Crystal record: HfReS2Se2 (P3m1)

This crystal was built from MoReS2Se2 (P3m1; itself made from MoS2 by substitution) by replacing Mo by Hf.

The geometry is from PBE+D3(BJ) (our DFT code, 420 eV cutoff) under symmetry constraints.

Computing times, on virtual CPUs of a shared Intel Xeon (Granite Rapids) server
Method | k-points | One run
PBE+D3(BJ) (our DFT code) | 13×13×3 | 71 s on 1 CPU
r2SCAN+rVV10 (VASP) | 13×13×3 | not given
One run is the wall time to compute the 6-atom cell from scratch, at fixed geometry with those k-points, plus any analysis of its bands, orbitals and charges, which differs between methods.

A machine-learned potential finds that this structure, once disturbed, distorts and gains at least 8 meV per atom. The density of states is a broadened average over interpolated bands, and can be 20% or more from the value at the Fermi level itself. The formation energy's elemental references include the S8 molecule.

The crystal is trigonal, P3m1 (No. 156), with a = 3.432 Å, c = 12.068 Å. Its sites are S 1b (1/3, 2/3, 0.6267), 1a (0, 0, 0.3877); Se 1b (1/3, 2/3, 0.8721), 1a (0, 0, 0.1129); Hf 1b (1/3, 2/3, 0.2599); Re 1a (0, 0, 0.7407).

Formation energy (eV/atom): PBE+D3(BJ) gives −0.761
Volume per atom (Å³): PBE+D3(BJ) gives 20.52
Density of states at E_F (states/eV per atom): PBE+D3(BJ) gives 0.59

It has no band gap in PBE+D3(BJ), and the states at the Fermi level are mainly Re d and Hf d.